Relaxed structures: PbAl2HfO6

In PbAl2HfO6, every Hf atom was replaced by Ti, Zr or Sn. Each began in the structure of PbAl2HfO6, and the atoms and the lattice relaxed within its symmetry.

PbAl2ZrO6 (Imm2), unstable to distortion according to a learned potential, relaxed in PBE (VASP):
{"group": "Imm2", "cell": {"a": 5.434, "b": 7.534, "c": 5.305}, "sites": [["Al", "4d", 0, 0.243, 0.5004], ["O", "2a", 0, 0, 0.4385], ["O", "2b", 0, 0.5, 0.6401], ["O", "8e", 0.2236, 0.3045, 0.2216], ["Pb", "2a", 0, 0, 0.9982], ["Zr", "2b", 0, 0.5, 0.036]]}

PbAl2TiO6 (Imm2), held on the lattice of PbAl2HfO6, relaxed in PBE (VASP):
{"group": "Imm2", "cell": {"a": 5.449, "b": 7.524, "c": 5.286}, "sites": [["Al", "4d", 0, 0.2362, 0.4957], ["O", "2a", 0, 0, 0.4261], ["O", "2b", 0, 0.5, 0.6873], ["O", "8e", 0.2174, 0.3143, 0.2137], ["Pb", "2a", 0, 0, 0.9914], ["Ti", "2b", 0, 0.5, 0.0489]]}
